Relaxed structures: Sr2NiCu

In Sr2NiCu, every Cu atom was replaced by Pd, Ag or Au. Each began in the structure of Sr2NiCu, and the atoms and the lattice relaxed within its symmetry.

Sr2NiCu (P63/mmc), relaxed in PBEsol (our DFT code):
{"group": "P6_3/mmc", "cell": {"a": 4.156, "c": 15.407}, "sites": [["Cu", "2c", "1/3", "2/3", 0.25], ["Ni", "2b", 0, 0, 0.25], ["Sr", "4f", "1/3", "2/3", 0.6238]]}

Sr2NiCu (P63/mmc), relaxed in vdW-DF2 (VASP):
{"group": "P6_3/mmc", "cell": {"a": 4.349, "c": 15.477}, "sites": [["Cu", "2c", "1/3", "2/3", 0.25], ["Ni", "2b", 0, 0, 0.25], ["Sr", "4f", "1/3", "2/3", 0.6214]]}

Sr2NiCu (P63/mmc), relaxed in r2SCAN+rVV10 (our DFT code):
{"group": "P6_3/mmc", "cell": {"a": 4.172, "c": 15.599}, "sites": [["Cu", "2c", "1/3", "2/3", 0.25], ["Ni", "2b", 0, 0, 0.25], ["Sr", "4f", "1/3", "2/3", 0.6234]]}

Sr2NiCu (P63/mmc), relaxed in HSE06 (our DFT code):
{"group": "P6_3/mmc", "cell": {"a": 4.265, "c": 15.642}, "sites": [["Cu", "2c", "1/3", "2/3", 0.25], ["Ni", "2b", 0, 0, 0.25], ["Sr", "4f", "1/3", "2/3", 0.6254]]}

Sr2NiCu (P63/mmc), relaxed in WC (SIESTA):
{"group": "P6_3/mmc", "cell": {"a": 4.119, "c": 15.254}, "sites": [["Cu", "2c", "1/3", "2/3", 0.25], ["Ni", "2b", 0, 0, 0.25], ["Sr", "4f", "1/3", "2/3", 0.6208]]}

Sr2NiPd (P63/mmc), spin-polarized, relaxed in PBEsol (our DFT code) (doubtful: two programs disagree under PBEsol):
{"group": "P6_3/mmc", "cell": {"a": 4.219, "c": 15.561}, "sites": [["Ni", "2b", 0, 0, 0.25], ["Pd", "2c", "1/3", "2/3", 0.25], ["Sr", "4f", "1/3", "2/3", 0.6237]]}

Sr2NiPd (P63/mmc), spin-polarized, relaxed in r2SCAN+rVV10 (our DFT code):
{"group": "P6_3/mmc", "cell": {"a": 4.235, "c": 15.763}, "sites": [["Ni", "2b", 0, 0, 0.25], ["Pd", "2c", "1/3", "2/3", 0.25], ["Sr", "4f", "1/3", "2/3", 0.6236]]}

Sr2NiPd (P63/mmc), spin-polarized, relaxed in HSE06 (our DFT code):
{"group": "P6_3/mmc", "cell": {"a": 4.314, "c": 15.795}, "sites": [["Ni", "2b", 0, 0, 0.25], ["Pd", "2c", "1/3", "2/3", 0.25], ["Sr", "4f", "1/3", "2/3", 0.6265]]}

Sr2NiAg (P63/mmc), relaxed in PBEsol (our DFT code) (doubtful: two programs disagree under PBEsol):
{"group": "P6_3/mmc", "cell": {"a": 4.37, "c": 15.297}, "sites": [["Ag", "2c", "1/3", "2/3", 0.25], ["Ni", "2b", 0, 0, 0.25], ["Sr", "4f", "1/3", "2/3", 0.6226]]}

Sr2NiAg (P63/mmc), relaxed in r2SCAN+rVV10 (our DFT code):
{"group": "P6_3/mmc", "cell": {"a": 4.384, "c": 15.512}, "sites": [["Ag", "2c", "1/3", "2/3", 0.25], ["Ni", "2b", 0, 0, 0.25], ["Sr", "4f", "1/3", "2/3", 0.622]]}

Sr2NiAg (P63/mmc), relaxed in HSE06 (our DFT code):
{"group": "P6_3/mmc", "cell": {"a": 4.463, "c": 15.591}, "sites": [["Ag", "2c", "1/3", "2/3", 0.25], ["Ni", "2b", 0, 0, 0.25], ["Sr", "4f", "1/3", "2/3", 0.6239]]}

Sr2NiAu (P63/mmc), relaxed in PBEsol (our DFT code) (doubtful: two programs disagree under PBEsol):
{"group": "P6_3/mmc", "cell": {"a": 4.347, "c": 15.274}, "sites": [["Au", "2c", "1/3", "2/3", 0.25], ["Ni", "2b", 0, 0, 0.25], ["Sr", "4f", "1/3", "2/3", 0.6231]]}

Sr2NiAu (P63/mmc), relaxed in vdW-DF2 (VASP):
{"group": "P6_3/mmc", "cell": {"a": 4.56, "c": 15.35}, "sites": [["Au", "2c", "1/3", "2/3", 0.25], ["Ni", "2b", 0, 0, 0.25], ["Sr", "4f", "1/3", "2/3", 0.6211]]}

Sr2NiAu (P63/mmc), relaxed in r2SCAN+rVV10 (our DFT code):
{"group": "P6_3/mmc", "cell": {"a": 4.354, "c": 15.49}, "sites": [["Au", "2c", "1/3", "2/3", 0.25], ["Ni", "2b", 0, 0, 0.25], ["Sr", "4f", "1/3", "2/3", 0.6225]]}

Sr2NiAu (P63/mmc), relaxed in HSE06 (our DFT code):
{"group": "P6_3/mmc", "cell": {"a": 4.426, "c": 15.55}, "sites": [["Au", "2c", "1/3", "2/3", 0.25], ["Ni", "2b", 0, 0, 0.25], ["Sr", "4f", "1/3", "2/3", 0.625]]}

Sr2NiAu (P63/mmc), relaxed in WC (SIESTA):
{"group": "P6_3/mmc", "cell": {"a": 4.323, "c": 15.106}, "sites": [["Au", "2c", "1/3", "2/3", 0.25], ["Ni", "2b", 0, 0, 0.25], ["Sr", "4f", "1/3", "2/3", 0.6197]]}

Sr2NiAg (P63/mmc), held on the lattice of Sr2NiCu, relaxed in r2SCAN (our DFT code):
{"group": "P6_3/mmc", "cell": {"a": 4.195, "c": 15.734}, "sites": [["Ag", "2c", "1/3", "2/3", 0.25], ["Ni", "2b", 0, 0, 0.25], ["Sr", "4f", "1/3", "2/3", 0.6176]]}

Sr2NiAg (P63/mmc), held on the lattice of Sr2NiCu, relaxed in PBEsol (our DFT code):
{"group": "P6_3/mmc", "cell": {"a": 4.156, "c": 15.407}, "sites": [["Ag", "2c", "1/3", "2/3", 0.25], ["Ni", "2b", 0, 0, 0.25], ["Sr", "4f", "1/3", "2/3", 0.617]]}

Sr2NiAg (P63/mmc), held on the lattice of Sr2NiCu, relaxed in r2SCAN+rVV10 (our DFT code):
{"group": "P6_3/mmc", "cell": {"a": 4.173, "c": 15.596}, "sites": [["Ag", "2c", "1/3", "2/3", 0.25], ["Ni", "2b", 0, 0, 0.25], ["Sr", "4f", "1/3", "2/3", 0.6167]]}

Sr2NiAg (P63/mmc), held on the lattice of Sr2NiCu, relaxed in HSE06 (our DFT code):
{"group": "P6_3/mmc", "cell": {"a": 4.265, "c": 15.642}, "sites": [["Ag", "2c", "1/3", "2/3", 0.25], ["Ni", "2b", 0, 0, 0.25], ["Sr", "4f", "1/3", "2/3", 0.619]]}
